Crystal record: Ti5Cr2Cu21 (P-3m1)

The starting structure is that of TiPt3 (P-3m1), with the Ti on one of its sites replaced by Cr, and Pt replaced by Cu.

Method
VASP relaxed the atoms and the lattice in PBE, with PBE PAW potentials (Ti_pv, Cr_pv, Cu), a 520 eV cutoff, Gaussian smearing of 0.1 eV and 6×6×2 k-points along the computed cell's own vectors. The spins are collinear and spin–orbit coupling is left out, so no moment has an orbital part. An atom's moment is the part within a sphere round it, so the atoms' moments needn't add up to the cell's. In a test, such moments on V to Ni lay typically 0.2 to 0.4 μB from measured ordered moments. In a test, a search of spin orders like the one below ended with antiparallel spins for three in four known antiferromagnets, and with parallel ones for seven in eight ferromagnets.

Computing times, on virtual CPUs of a shared Intel Xeon server
Method | k-points | Work | Runs | Total CPU time
PBE (VASP) | 6×6×2 | 1 cell of 28 atoms, relaxed | 4 | 15 h
A total includes any relaxation, mostly from another method's geometry, and further runs for band edges, spin states, other properties or references, whose cells and meshes can differ.

The PBE formation energy is against the pure elements, each relaxed by the same method, and has no fitted corrections. In a test on known compounds, such values lay typically 0.05 eV per atom from measured enthalpies, and over 0.18 in one case of ten.

Results
Net spin moment of the 28-atom cell: PBE gives 8.05 μB
Formation energy: PBE gives 0.108 eV/atom
Volume: PBE gives 13.29 Å³ per atom

In PBE the state given has antiparallel spins that don't cancel, and no gap or one of under 0.1 eV. Its spins started with sizes of 3 μB on Cr. The crystal was first relaxed from a start with parallel spins, and one other pattern of signs was then tried at that geometry. The first state is the one given. The other had antiparallel spins that cancel, and lay 62 meV per atom of Cr above it. An order that wasn't tried may lie lower. The relaxation kept the symmetry of the atoms and their starting spins. Any distortions of under 0.02 Å were then averaged out.

As the formation energy is positive, the crystal is unstable against its elements in this method.

Structure
The crystal is trigonal (P-3m1). Its 28-atom cell in POSCAR format:
Ti5Cr2Cu21
1.0
5.3558 0 0
-2.6779 4.6383 0
0 0 14.9803
Ti Cr Cu
5 2 21
Direct
0 0 0.7244
0 0 0.2756
0.6667 0.3333 0.4313
0 0 0
0.3333 0.6667 0.5687
0.6667 0.3333 0.8575
0.3333 0.6667 0.1425
0.8365 0.673 0.5735
0.327 0.1635 0.5735
0.1726 0.3452 0.8591
0.1635 0.327 0.4265
0.1635 0.8365 0.4265
0.4988 0.9976 0.7124
0.673 0.8365 0.4265
0.1726 0.8274 0.8591
0.6548 0.8274 0.8591
0.8274 0.1726 0.1409
0.8365 0.1635 0.5735
0.4988 0.5012 0.7124
0.3452 0.1726 0.1409
0.8274 0.6548 0.1409
0.5012 0.4988 0.2876
0.5012 0.0024 0.2876
0.5 0 0
0.9976 0.4988 0.2876
0.0024 0.5012 0.7124
0.5 0.5 0
0 0.5 0

Spin moments in μB, in the same order of atoms:
PBE: −0.40 −0.40 0.65 −0.68 0.65 3.39 3.39 0.05 0.05 0.04 0.05 0.05 0.04 0.05 0.04 0.04 0.04 0.05 0.04 0.04 0.04 0.04 0.04 0.04 0.04 0.04 0.04 0.04